Relaxed structures: Ga8P7As

One point defect at a time was put into Ga8P7As: P vacancy (site 6 of 7); Ga vacancy (site 2 of 8). The perfect cell has 48 atoms. Its lattice was held, and the atoms relaxed.

A neutral P vacancy (site 6 of 7) in Ga8P7As (P3m1), 48-atom cell, spin-polarized, relaxed in r2SCAN (VASP):
{"group": "P31m", "cell": {"a": 6.684, "c": 25.463}, "sites": [["As", "3c", 0, 0.6656, 0.5945], ["Ga", "1a", 0, 0, 0.1241], ["Ga", "1a", 0, 0, 0.3721], ["Ga", "1a", 0, 0, 0.629], ["Ga", "1a", 0, 0, 0.8877], ["Ga", "2b", "1/3", "2/3", 0.1203], ["Ga", "2b", "1/3", "2/3", 0.3724], ["Ga", "2b", "1/3", "2/3", 0.6306], ["Ga", "2b", "1/3", "2/3", 0.8773], ["Ga", "3c", 0, 0.6651, 0.2469], ["Ga", "3c", 0, 0.6664, 0.4975], ["Ga", "3c", 0, 0.6707, 0.7551], ["Ga", "3c", 0, 0.6861, 0.9958], ["P", "1a", 0, 0, 0.2169], ["P", "1a", 0, 0, 0.4661], ["P", "1a", 0, 0, 0.722], ["P", "2b", "1/3", "2/3", 0.2146], ["P", "2b", "1/3", "2/3", 0.4661], ["P", "2b", "1/3", "2/3", 0.7242], ["P", "2b", "1/3", "2/3", 0.9691], ["P", "3c", 0, 0.666, 0.3407], ["P", "3c", 0, 0.6725, 0.0898], ["P", "3c", 0, 0.6728, 0.8488]]}

A neutral P vacancy (site 6 of 7) in Ga8P7As (P3m1), 48-atom cell, spin-polarized, relaxed in PBEsol (VASP) (doubtful):
{"group": "P31m", "cell": {"a": 6.669, "c": 25.39}, "sites": [["As", "3c", 0, 0.3349, 0.4054], ["Ga", "1a", 0, 0, 0.1089], ["Ga", "1a", 0, 0, 0.3708], ["Ga", "1a", 0, 0, 0.6282], ["Ga", "1a", 0, 0, 0.8754], ["Ga", "2b", "1/3", "2/3", 0.1227], ["Ga", "2b", "1/3", "2/3", 0.3687], ["Ga", "2b", "1/3", "2/3", 0.6278], ["Ga", "2b", "1/3", "2/3", 0.8808], ["Ga", "3c", 0, 0.3091, 0.0052], ["Ga", "3c", 0, 0.3282, 0.2442], ["Ga", "3c", 0, 0.3338, 0.5026], ["Ga", "3c", 0, 0.3358, 0.7534], ["P", "1a", 0, 0, 0.2779], ["P", "1a", 0, 0, 0.5341], ["P", "1a", 0, 0, 0.7829], ["P", "2b", "1/3", "2/3", 0.0308], ["P", "2b", "1/3", "2/3", 0.2749], ["P", "2b", "1/3", "2/3", 0.5341], ["P", "2b", "1/3", "2/3", 0.7863], ["P", "3c", 0, 0.325, 0.1503], ["P", "3c", 0, 0.3259, 0.9109], ["P", "3c", 0, 0.3342, 0.6596]]}

A neutral Ga vacancy (site 2 of 8) in Ga8P7As (P3m1), 48-atom cell, relaxed in r2SCAN (VASP):
{"group": "P31m", "cell": {"a": 6.684, "c": 25.463}, "sites": [["As", "1a", 0, 0, 0.5933], ["As", "2b", "1/3", "2/3", 0.5931], ["Ga", "1a", 0, 0, 0.2472], ["Ga", "1a", 0, 0, 0.4963], ["Ga", "1a", 0, 0, 0.7539], ["Ga", "2b", "1/3", "2/3", 0.2463], ["Ga", "2b", "1/3", "2/3", 0.4962], ["Ga", "2b", "1/3", "2/3", 0.7548], ["Ga", "2b", "1/3", "2/3", 0.9997], ["Ga", "3c", 0, 0.3265, 0.1214], ["Ga", "3c", 0, 0.3314, 0.8803], ["Ga", "3c", 0, 0.3335, 0.3715], ["Ga", "3c", 0, 0.3338, 0.6297], ["P", "1a", 0, 0, 0.0876], ["P", "1a", 0, 0, 0.3408], ["P", "1a", 0, 0, 0.8462], ["P", "2b", "1/3", "2/3", 0.0929], ["P", "2b", "1/3", "2/3", 0.3403], ["P", "2b", "1/3", "2/3", 0.8478], ["P", "3c", 0, 0.3153, 0.9723], ["P", "3c", 0, 0.3319, 0.2159], ["P", "3c", 0, 0.3334, 0.4653], ["P", "3c", 0, 0.3339, 0.7223]]}

A neutral Ga vacancy (site 2 of 8) in Ga8P7As (P3m1), 48-atom cell, relaxed in PBEsol (VASP):
{"group": "P31m", "cell": {"a": 6.669, "c": 25.39}, "sites": [["As", "1a", 0, 0, 0.4065], ["As", "2b", "1/3", "2/3", 0.4067], ["Ga", "1a", 0, 0, 0.2458], ["Ga", "1a", 0, 0, 0.5037], ["Ga", "1a", 0, 0, 0.7531], ["Ga", "2b", "1/3", "2/3", 0.0011], ["Ga", "2b", "1/3", "2/3", 0.2442], ["Ga", "2b", "1/3", "2/3", 0.5038], ["Ga", "2b", "1/3", "2/3", 0.7545], ["Ga", "3c", 0, 0.6661, 0.3697], ["Ga", "3c", 0, 0.6662, 0.6288], ["Ga", "3c", 0, 0.6699, 0.1186], ["Ga", "3c", 0, 0.6765, 0.8794], ["P", "1a", 0, 0, 0.1535], ["P", "1a", 0, 0, 0.6594], ["P", "1a", 0, 0, 0.9169], ["P", "2b", "1/3", "2/3", 0.151], ["P", "2b", "1/3", "2/3", 0.6603], ["P", "2b", "1/3", "2/3", 0.9076], ["P", "3c", 0, 0.6657, 0.277], ["P", "3c", 0, 0.6665, 0.5349], ["P", "3c", 0, 0.6687, 0.785], ["P", "3c", 0, 0.695, 0.0263]]}
